Relaxed structures: Ga2S2Te

In Ga2S2Te, one S atom in 12 was replaced by P, Cl or As. All runs used one cell of 30 atoms, in which the atoms and the lattice relaxed.

Ga2S2Te (I41md), relaxed in r2SCAN+D3(BJ)-ATM:
{"group": "I4_1md", "cell": {"a": 7.09, "c": 10.146}, "sites": [["Ga", "8b", 0, 0.2777, 0.2498], ["S", "8b", 0, 0.2414, 0.0257], ["Te", "4a", 0, 0, 0.4106]]}

P substituting for S in Ga2S2Te (I41md), 1 in 12, spin-polarized, relaxed in r2SCAN:
30
Lattice="0 7.0718 0.0403 7.1801 0 0 3.59 3.4503 -15.4401" pbc="T T T"
Ga 3.59 4.99 -15.376
Te 7.18 7.098 -14.41
S 3.59 8.646 -13.166
P 3.59 5.195 -13.072
Ga 5.177 6.903 -12.811
Ga 9.183 6.903 -12.811
Te 7.18 3.578 -11.901
S 5.465 7.093 -10.523
S 8.895 7.093 -10.523
Ga 7.18 8.649 -10.256
Ga 7.18 5.532 -10.228
Te 3.59 3.537 -9.316
S 7.18 1.83 -8.009
S 7.18 5.232 -7.956
Ga 5.588 3.525 -7.699
Ga 8.772 3.525 -7.699
Te 3.59 7.048 -6.759
S 1.871 3.504 -5.422
S 5.309 3.504 -5.422
Ga 3.59 1.93 -5.15
Ga 3.59 5.076 -5.132
Te 7.18 7.026 -4.168
S 3.59 1.662 -2.873
S 3.59 5.328 -2.855
Ga 1.995 7.03 -2.551
Ga 5.185 7.03 -2.551
Te 7.18 3.476 -1.648
S 1.721 7.017 -0.283
S 5.459 7.017 -0.283
Ga 7.18 5.447 -0.017

P substituting for S in Ga2S2Te (I41md), 1 in 12, spin-polarized, relaxed in PBEsol:
30
Lattice="0 6.9812 0.0466 7.1081 0 0 3.554 3.3913 -15.2456" pbc="T T T"
Ga 3.554 4.91 -15.165
Te 7.108 7.02 -14.265
S 3.554 8.544 -12.969
P 3.554 5.062 -12.862
Ga 5.127 6.79 -12.646
Ga 9.09 6.79 -12.646
Te 7.108 3.546 -11.813
S 5.383 7.007 -10.363
S 8.834 7.007 -10.363
Ga 7.108 5.46 -10.097
Ga 7.108 8.551 -10.136
Te 3.554 3.494 -9.252
S 7.108 1.778 -7.894
S 7.108 5.19 -7.826
Ga 5.527 3.477 -7.605
Ga 8.689 3.477 -7.605
Te 3.554 6.952 -6.729
S 1.827 3.451 -5.328
S 5.281 3.451 -5.328
Ga 3.554 1.889 -5.089
Ga 3.554 5.01 -5.068
Te 7.108 6.923 -4.149
S 3.554 1.662 -2.812
S 3.554 5.226 -2.792
Ga 1.971 6.934 -2.508
Ga 5.137 6.934 -2.508
Te 7.108 3.416 -1.669
S 1.73 6.917 -0.243
S 5.378 6.917 -0.243
Ga 7.108 5.361 -0.009

P substituting for S in Ga2S2Te (I41md), 1 in 12, spin-polarized, relaxed in r2SCAN+D3(BJ)-ATM:
30
Lattice="0 7.0238 0.0421 7.1322 0 0 3.5661 3.4222 -15.311" pbc="T T T"
Ga 3.566 4.954 -15.245
Te 7.132 7.051 -14.315
P 3.566 5.142 -12.951
S 3.566 8.599 -13.038
Ga 5.144 6.852 -12.703
Ga 9.121 6.852 -12.703
Te 7.132 3.551 -11.831
S 5.416 7.043 -10.422
S 8.849 7.043 -10.422
Ga 7.132 8.59 -10.17
Ga 7.132 5.489 -10.144
Te 3.566 3.508 -9.265
S 7.132 1.802 -7.93
S 7.132 5.205 -7.878
Ga 5.549 3.498 -7.635
Ga 8.715 3.498 -7.635
Te 3.566 6.999 -6.728
S 1.846 3.478 -5.363
S 5.286 3.478 -5.363
Ga 3.566 1.912 -5.107
Ga 3.566 5.042 -5.089
Te 7.132 6.971 -4.154
S 3.566 1.662 -2.836
S 3.566 5.278 -2.818
Ga 1.98 6.981 -2.526
Ga 5.152 6.981 -2.526
Te 7.132 3.453 -1.654
S 1.722 6.969 -0.265
S 5.41 6.969 -0.265
Ga 7.132 5.409 -0.011

Cl substituting for S in Ga2S2Te (I41md), 1 in 12, relaxed in r2SCAN:
30
Lattice="0 7.1798 0.0305 7.1466 0 0 3.5733 3.5244 -15.4564" pbc="T T T"
Te 7.147 6.813 -14.395
Cl 3.573 5.415 -13.301
S 3.573 8.959 -13.202
Ga 5.536 7.87 -12.685
Ga 8.757 7.87 -12.685
Te 7.147 2.981 -12.066
Ga 7.147 5.414 -10.489
S 5.372 7.071 -10.53
S 8.921 7.071 -10.53
Ga 7.147 8.49 -10.018
Te 3.573 3.492 -9.304
S 7.147 5.227 -8.082
S 7.147 1.806 -7.841
Ga 5.572 3.562 -7.699
Ga 8.722 3.562 -7.699
Te 3.573 7.181 -6.741
S 1.867 3.59 -5.421
S 5.28 3.59 -5.421
Ga 3.573 1.997 -5.154
Ga 3.573 5.177 -5.142
Te 7.147 7.157 -4.192
S 3.573 1.694 -2.873
S 3.573 5.446 -2.857
Ga 1.993 7.158 -2.583
Ga 5.154 7.158 -2.583
Te 7.147 3.544 -1.631
S 1.712 7.142 -0.3
S 5.434 7.142 -0.3
Ga 7.147 1.544 -0.034
Ga 7.147 5.553 -0.05

Cl substituting for S in Ga2S2Te (I41md), 1 in 12, relaxed in PBEsol:
30
Lattice="0 7.0898 0.0058 7.0688 0 0 3.5344 3.5323 -15.2225" pbc="T T T"
Te 7.069 6.722 -14.295
Cl 3.534 5.478 -13.059
S 3.534 8.932 -12.975
Ga 5.461 7.735 -12.551
Ga 8.677 7.735 -12.551
Te 7.069 2.971 -11.913
Ga 7.069 5.327 -10.358
S 5.292 6.96 -10.386
S 8.846 6.96 -10.386
Ga 7.069 8.386 -9.898
Te 3.534 3.399 -9.217
S 7.069 5.199 -7.967
S 7.069 8.851 -7.681
Ga 5.508 3.522 -7.592
Ga 8.63 3.522 -7.592
Te 3.534 7.13 -6.713
S 1.818 3.584 -5.315
S 5.251 3.584 -5.315
Ga 3.534 2.006 -5.071
Ga 3.534 5.16 -5.078
Te 7.069 7.107 -4.186
S 3.534 1.745 -2.788
S 3.534 5.391 -2.792
Ga 1.967 7.111 -2.549
Ga 5.101 7.111 -2.549
Te 7.069 3.537 -1.674
S 1.72 7.097 -0.264
S 5.348 7.097 -0.264
Ga 7.069 5.514 -0.051
Ga 7.069 1.573 -0.04

Cl substituting for S in Ga2S2Te (I41md), 1 in 12, relaxed in r2SCAN+D3(BJ)-ATM:
30
Lattice="0 7.1241 0.0233 7.0947 0 0 3.5473 3.5119 -15.3005" pbc="T T T"
Te 7.095 6.762 -14.32
Cl 3.547 5.401 -13.126
S 3.547 8.915 -13.054
Ga 5.494 7.79 -12.586
Ga 8.696 7.79 -12.586
Te 7.095 2.981 -11.964
Ga 7.095 5.366 -10.386
S 5.324 7.007 -10.432
S 8.865 7.007 -10.432
Ga 7.095 8.431 -9.932
Te 3.547 3.464 -9.246
S 7.095 5.21 -7.993
S 7.095 1.784 -7.75
Ga 5.529 3.539 -7.627
Ga 8.661 3.539 -7.627
Te 3.547 7.131 -6.707
S 1.839 3.571 -5.354
S 5.256 3.571 -5.354
Ga 3.547 1.987 -5.102
Ga 3.547 5.148 -5.09
Te 7.095 7.108 -4.175
S 3.547 1.706 -2.825
S 3.547 5.4 -2.811
Ga 1.976 7.114 -2.553
Ga 5.119 7.114 -2.553
Te 7.095 3.522 -1.638
S 1.713 7.099 -0.275
S 5.382 7.099 -0.275
Ga 7.095 1.547 -0.018
Ga 7.095 5.517 -0.048

As substituting for S in Ga2S2Te (I41md), 1 in 12, spin-polarized, relaxed in r2SCAN:
30
Lattice="0 7.078 0.0632 7.1986 0 0 3.5993 3.4054 -15.5008" pbc="T T T"
Ga 3.599 4.919 -15.467
Te 7.199 7.121 -14.438
S 3.599 8.6 -13.221
As 3.599 5.076 -13.066
Ga 5.214 6.895 -12.828
Ga 9.183 6.895 -12.828
Te 7.199 3.576 -11.916
S 5.485 7.096 -10.538
S 8.912 7.096 -10.538
Ga 7.199 8.65 -10.253
Ga 7.199 5.532 -10.241
Te 3.599 3.516 -9.323
S 7.199 1.819 -8.029
S 7.199 5.22 -7.971
Ga 5.604 3.513 -7.713
Ga 8.793 3.513 -7.713
Te 3.599 7.041 -6.768
S 1.88 3.489 -5.438
S 5.319 3.489 -5.438
Ga 3.599 1.912 -5.175
Ga 3.599 5.062 -5.148
Te 7.199 7.012 -4.173
S 3.599 1.633 -2.899
S 3.599 5.308 -2.87
Ga 2.001 7.007 -2.562
Ga 5.198 7.007 -2.562
Te 7.199 3.461 -1.656
S 1.722 6.995 -0.294
S 5.477 6.995 -0.294
Ga 7.199 5.429 -0.024

As substituting for S in Ga2S2Te (I41md), 1 in 12, spin-polarized, relaxed in PBEsol:
30
Lattice="0 6.984 0.0663 7.1205 0 0 3.5602 3.3516 -15.308" pbc="T T T"
Ga 3.56 4.852 -15.249
Te 7.12 7.03 -14.304
S 3.56 8.502 -13.028
As 3.56 4.929 -12.842
Ga 5.157 6.779 -12.671
Ga 9.084 6.779 -12.671
Te 7.12 3.545 -11.832
S 5.396 7.009 -10.385
S 8.845 7.009 -10.385
Ga 7.12 5.46 -10.114
Ga 7.12 8.552 -10.137
Te 3.56 3.468 -9.259
S 7.12 1.768 -7.916
S 7.12 5.181 -7.845
Ga 5.539 3.467 -7.62
Ga 8.702 3.467 -7.62
Te 3.56 6.944 -6.74
S 1.832 3.438 -5.346
S 5.289 3.438 -5.346
Ga 3.56 1.875 -5.115
Ga 3.56 4.998 -5.084
Te 7.12 6.915 -4.16
S 3.56 1.637 -2.84
S 3.56 5.205 -2.807
Ga 1.974 6.911 -2.522
Ga 5.146 6.911 -2.522
Te 7.12 3.405 -1.678
S 1.731 6.898 -0.256
S 5.389 6.898 -0.256
Ga 7.12 5.347 -0.017

As substituting for S in Ga2S2Te (I41md), 1 in 12, spin-polarized, relaxed in r2SCAN+D3(BJ)-ATM:
30
Lattice="0 7.0264 0.0608 7.1491 0 0 3.5745 3.3846 -15.3696" pbc="T T T"
Ga 3.575 4.895 -15.332
Te 7.149 7.07 -14.347
S 3.575 8.555 -13.096
As 3.575 5.024 -12.938
Ga 5.179 6.846 -12.724
Ga 9.119 6.846 -12.724
Te 7.149 3.548 -11.845
S 5.434 7.046 -10.44
S 8.864 7.046 -10.44
Ga 7.149 5.489 -10.158
Ga 7.149 8.59 -10.168
Te 3.575 3.488 -9.271
S 7.149 1.794 -7.949
S 7.149 5.196 -7.893
Ga 5.564 3.488 -7.649
Ga 8.734 3.488 -7.649
Te 3.575 6.991 -6.738
S 1.853 3.465 -5.379
S 5.296 3.465 -5.379
Ga 3.575 1.898 -5.13
Ga 3.575 5.029 -5.104
Te 7.149 6.963 -4.163
S 3.575 1.638 -2.86
S 3.575 5.259 -2.833
Ga 1.985 6.959 -2.54
Ga 5.164 6.959 -2.54
Te 7.149 3.439 -1.668
S 1.724 6.948 -0.278
S 5.426 6.948 -0.278
Ga 7.149 5.391 -0.023
